Relaxed structures: W3MoSe6Te2

In W3MoSe6Te2, one Te atom in 4 was replaced by Sb or I. All runs used one cell of 24 atoms, in which the atoms and the lattice relaxed.

W3MoSe6Te2 (Pmm2), relaxed in r2SCAN+D3(BJ) (VASP):
{"group": "Pmm2", "cell": {"a": 3.359, "b": 13.407, "c": 5.811}, "sites": [["Mo", "1b", 0, 0.5, 0.3321], ["Se", "2g", 0, 0.1246, 0.3313], ["Se", "2g", 0, 0.3779, 0.6669], ["Se", "2h", 0.5, 0.3772, 0.1674], ["Te", "2h", 0.5, 0.1375, 0.8343], ["W", "1a", 0, 0, 0.6565], ["W", "1c", 0.5, 0, 0.1758], ["W", "1d", 0.5, 0.5, 0.8355]]}

W3MoSe6Te2 (Pmm2), relaxed in rev-vdW-DF2 (VASP):
{"group": "Pmm2", "cell": {"a": 3.362, "b": 13.419, "c": 5.813}, "sites": [["Mo", "1b", 0, 0.5, 0.3321], ["Se", "2g", 0, 0.1261, 0.3316], ["Se", "2g", 0, 0.3764, 0.6664], ["Se", "2h", 0.5, 0.3758, 0.1676], ["Te", "2h", 0.5, 0.1391, 0.8344], ["W", "1a", 0, 0, 0.6571], ["W", "1c", 0.5, 0, 0.1757], ["W", "1d", 0.5, 0.5, 0.8352]]}

W3MoSe6Te2 (Pmm2), relaxed in optB88-vdW (CP2K):
{"group": "Pmm2", "cell": {"a": 3.414, "b": 13.697, "c": 5.9}, "sites": [["Mo", "1b", 0, 0.5, 0.3314], ["Se", "2g", 0, 0.1233, 0.332], ["Se", "2g", 0, 0.3791, 0.6673], ["Se", "2h", 0.5, 0.3781, 0.1662], ["Te", "2h", 0.5, 0.1364, 0.8346], ["W", "1a", 0, 0, 0.6557], ["W", "1c", 0.5, 0, 0.1775], ["W", "1d", 0.5, 0.5, 0.8353]]}

Sb substituting for Te in W3MoSe6Te2 (Pmm2), 1 in 4, relaxed in r2SCAN+D3(BJ) (VASP):
24
Lattice="-3.3554 0.0033 -5.7595 3.3554 0.0033 -5.7595 0 -13.5365 0.0076" pbc="T T T"
Se 0 -11.904 -9.6
Mo -0.001 -6.76 -9.603
Se -0.003 -1.633 -9.607
Se -0.001 -8.406 -7.674
Se 0.001 -5.121 -7.671
W 0.003 -0.006 -7.647
Te -1.678 -11.631 -6.712
Sb 1.678 -11.552 -6.71
W -1.678 -6.762 -6.702
W 1.678 -6.765 -6.702
Te -1.678 -1.907 -6.72
Te 1.678 -1.916 -6.724
W 1.678 -0.015 -4.854
Se -1.678 -8.417 -4.788
Se 1.678 -8.419 -4.789
Se -1.678 -5.11 -4.786
Se 1.678 -5.11 -4.788
W -1.678 -0.003 -4.833
Se 0 -11.908 -3.84
Mo 0.001 -6.763 -3.843
Se 0.003 -1.637 -3.848
Se 0.001 -8.409 -1.914
Se -0.001 -5.124 -1.911
W -0.003 -0.009 -1.888

Sb substituting for Te in W3MoSe6Te2 (Pmm2), 1 in 4, relaxed in optB88-vdW (CP2K):
24
Lattice="-3.4098 0.0037 -5.8469 3.4098 0.0037 -5.8469 0 -13.8372 0.0086" pbc="T T T"
Se -0.004 -1.65 -9.753
Se 0 -12.189 -9.744
Mo -0.001 -6.908 -9.749
Se -0.001 -8.573 -7.784
Se 0 -5.251 -7.781
W 0.008 -0.006 -7.77
Te -1.705 -11.908 -6.815
Sb 1.705 -11.826 -6.813
W -1.705 -6.91 -6.801
W 1.705 -6.914 -6.801
Te -1.705 -1.933 -6.824
Te 1.705 -1.949 -6.829
Se -1.705 -8.589 -4.864
Se 1.705 -8.59 -4.864
Se -1.705 -5.236 -4.862
Se 1.705 -5.236 -4.863
W -1.705 -0.004 -4.897
W 1.705 -0.015 -4.927
Se 0 -12.192 -3.897
Mo 0.001 -6.912 -3.902
Se 0.004 -1.654 -3.906
Se 0.001 -8.576 -1.937
Se 0 -5.254 -1.934
W -0.008 -0.009 -1.923

I substituting for Te in W3MoSe6Te2 (Pmm2), 1 in 4, relaxed in r2SCAN+D3(BJ) (VASP):
24
Lattice="-3.3529 0 -5.822 3.3529 0 -5.822 0 -13.3555 0" pbc="T T T"
Se 0.013 -11.637 -9.723
Mo 0.001 -6.683 -9.71
Se -0.002 -1.712 -9.718
W -0.023 -0.003 -7.891
Se 0.001 -8.32 -7.761
Se 0 -5.042 -7.762
Te -1.676 -11.525 -6.781
I 1.676 -11.518 -6.777
W -1.676 -6.682 -6.779
W 1.676 -6.68 -6.779
Te -1.676 -1.837 -6.785
Te 1.676 -1.8 -6.769
Se -1.676 -8.33 -4.85
Se 1.676 -8.33 -4.849
Se -1.676 -5.034 -4.85
Se 1.676 -5.033 -4.848
W -1.676 0.001 -4.76
W 1.676 -13.351 -4.704
Se -0.013 -11.637 -3.901
Mo -0.001 -6.683 -3.888
Se 0.002 -1.712 -3.895
W 0.023 -0.003 -2.069
Se -0.001 -8.32 -1.939
Se 0 -5.042 -1.94

I substituting for Te in W3MoSe6Te2 (Pmm2), 1 in 4, relaxed in rev-vdW-DF2 (VASP):
24
Lattice="-3.3527 -0.0004 -5.818 3.3527 -0.0004 -5.818 0 -13.3812 -0.001" pbc="T T T"
Se 0.011 -11.642 -9.716
Mo 0.001 -6.697 -9.704
Se -0.004 -1.733 -9.71
W -0.022 -0.002 -7.877
Se 0.001 -8.355 -7.758
Se 0 -5.035 -7.759
Te -1.676 -11.52 -6.777
I 1.676 -11.516 -6.779
W -1.676 -6.695 -6.774
W 1.676 -6.693 -6.773
Te -1.676 -1.864 -6.78
Te 1.676 -1.833 -6.77
W -1.676 -13.379 -4.762
Se -1.676 -8.366 -4.844
Se 1.676 -8.366 -4.843
Se -1.676 -5.026 -4.843
Se 1.676 -5.025 -4.842
W 1.676 -13.378 -4.719
Se -0.011 -11.641 -3.898
Mo -0.001 -6.697 -3.886
Se 0.004 -1.732 -3.892
W 0.022 -0.002 -2.059
Se -0.001 -8.354 -1.94
Se 0 -5.034 -1.941

I substituting for Te in W3MoSe6Te2 (Pmm2), 1 in 4, relaxed in optB88-vdW (CP2K):
24
Lattice="-3.4047 -0.0004 -5.919 3.4047 -0.0004 -5.919 0 -13.6476 -0.0009" pbc="T T T"
Se 0.014 -11.902 -9.884
Mo 0.002 -6.828 -9.877
Se -0.001 -1.746 -9.878
W -0.027 -0.007 -8.047
Se 0 -8.483 -7.888
Se 0 -5.169 -7.89
Te -1.702 -11.804 -6.893
I 1.702 -11.788 -6.889
W -1.702 -6.826 -6.892
W 1.702 -6.825 -6.892
Te -1.702 -1.858 -6.893
Te 1.702 -1.811 -6.881
Se -1.702 -8.498 -4.938
Se 1.702 -8.497 -4.937
Se -1.702 -5.156 -4.937
Se 1.702 -5.156 -4.936
W 1.702 -13.645 -4.754
W -1.702 -0.002 -4.814
Se -0.014 -11.902 -3.965
Mo -0.002 -6.828 -3.957
Se 0.001 -1.745 -3.959
W 0.027 -0.006 -2.127
Se 0 -8.482 -1.969
Se 0 -5.169 -1.97
